Relaxed structures: Bi3AsSe3Te3

In Bi3AsSe3Te3, every Bi atom was replaced by Sc, Ga or In. Each began in the structure of Bi3AsSe3Te3, and the atoms and the lattice relaxed within its symmetry.

Bi3AsSe3Te3 (R3m), relaxed in BEEF-vdW (VASP):
{"group": "R3m", "cell": {"a": 4.265, "c": 61.756}, "sites": [["As", "3a", 0, 0, 0.7995], ["Bi", "3a", 0, 0, 0.1982], ["Bi", "3a", 0, 0, 0.304], ["Bi", "3a", 0, 0, 0.7005], ["Se", "3a", 0, 0, 0.0027], ["Se", "3a", 0, 0, 0.3924], ["Se", "3a", 0, 0, 0.8902], ["Te", "3a", 0, 0, 0.1082], ["Te", "3a", 0, 0, 0.4964], ["Te", "3a", 0, 0, 0.6079]]}

Bi3AsSe3Te3 (R3m), relaxed in LDA (CP2K):
{"group": "R3m", "cell": {"a": 4.162, "c": 57.055}, "sites": [["As", "3a", 0, 0, 0.2017], ["Bi", "3a", 0, 0, 0.2986], ["Bi", "3a", 0, 0, 0.6975], ["Bi", "3a", 0, 0, 0.8003], ["Se", "3a", 0, 0, 0.106], ["Se", "3a", 0, 0, 0.6045], ["Se", "3a", 0, 0, 0.9973], ["Te", "3a", 0, 0, 0.3958], ["Te", "3a", 0, 0, 0.5034], ["Te", "3a", 0, 0, 0.8949]]}

Sc3AsSe3Te3 (R3m), relaxed in rVV10 (our DFT code):
{"group": "R3m", "cell": {"a": 4.016, "c": 58.685}, "sites": [["As", "3a", 0, 0, 0.8001], ["Sc", "3a", 0, 0, 0.2016], ["Sc", "3a", 0, 0, 0.3048], ["Sc", "3a", 0, 0, 0.6976], ["Se", "3a", 0, 0, 0.0013], ["Se", "3a", 0, 0, 0.3867], ["Se", "3a", 0, 0, 0.8901], ["Te", "3a", 0, 0, 0.1063], ["Te", "3a", 0, 0, 0.5012], ["Te", "3a", 0, 0, 0.6103]]}

Sc3AsSe3Te3 (R3m), relaxed in BEEF-vdW (VASP):
{"group": "R3m", "cell": {"a": 4.021, "c": 61.279}, "sites": [["As", "3a", 0, 0, 0.8017], ["Sc", "3a", 0, 0, 0.1999], ["Sc", "3a", 0, 0, 0.306], ["Sc", "3a", 0, 0, 0.6966], ["Se", "3a", 0, 0, 0.0013], ["Se", "3a", 0, 0, 0.3845], ["Se", "3a", 0, 0, 0.8873], ["Te", "3a", 0, 0, 0.1092], ["Te", "3a", 0, 0, 0.5007], ["Te", "3a", 0, 0, 0.6127]]}

Sc3AsSe3Te3 (R3m), relaxed in LDA (CP2K):
{"group": "R3m", "cell": {"a": 3.891, "c": 57.103}, "sites": [["As", "3a", 0, 0, 0.1998], ["Sc", "3a", 0, 0, 0.3028], ["Sc", "3a", 0, 0, 0.6946], ["Sc", "3a", 0, 0, 0.7987], ["Se", "3a", 0, 0, 0.1096], ["Se", "3a", 0, 0, 0.6129], ["Se", "3a", 0, 0, 0.9986], ["Te", "3a", 0, 0, 0.3898], ["Te", "3a", 0, 0, 0.4991], ["Te", "3a", 0, 0, 0.8942]]}

Ga3AsSe3Te3 (R3m), unstable to distortion according to a learned potential, relaxed in rVV10 (our DFT code):
{"group": "R3m", "cell": {"a": 3.94, "c": 57.542}, "sites": [["As", "3a", 0, 0, 0.7996], ["Ga", "3a", 0, 0, 0.203], ["Ga", "3a", 0, 0, 0.3046], ["Ga", "3a", 0, 0, 0.6984], ["Se", "3a", 0, 0, 0.001], ["Se", "3a", 0, 0, 0.3871], ["Se", "3a", 0, 0, 0.8911], ["Te", "3a", 0, 0, 0.1035], ["Te", "3a", 0, 0, 0.501], ["Te", "3a", 0, 0, 0.6106]]}

Ga3AsSe3Te3 (R3m), unstable to distortion according to a learned potential, relaxed in BEEF-vdW (VASP):
{"group": "R3m", "cell": {"a": 3.917, "c": 59.613}, "sites": [["As", "3a", 0, 0, 0.1991], ["Ga", "3a", 0, 0, 0.302], ["Ga", "3a", 0, 0, 0.6941], ["Ga", "3a", 0, 0, 0.7991], ["Se", "3a", 0, 0, 0.1118], ["Se", "3a", 0, 0, 0.6145], ["Se", "3a", 0, 0, 0.9988], ["Te", "3a", 0, 0, 0.387], ["Te", "3a", 0, 0, 0.4995], ["Te", "3a", 0, 0, 0.894]]}

Ga3AsSe3Te3 (R3m), unstable to distortion according to a learned potential, relaxed in LDA (CP2K):
{"group": "R3m", "cell": {"a": 3.808, "c": 56.064}, "sites": [["As", "3a", 0, 0, 0.2001], ["Ga", "3a", 0, 0, 0.3019], ["Ga", "3a", 0, 0, 0.6945], ["Ga", "3a", 0, 0, 0.7976], ["Se", "3a", 0, 0, 0.1093], ["Se", "3a", 0, 0, 0.613], ["Se", "3a", 0, 0, 0.9987], ["Te", "3a", 0, 0, 0.3889], ["Te", "3a", 0, 0, 0.4992], ["Te", "3a", 0, 0, 0.8968]]}
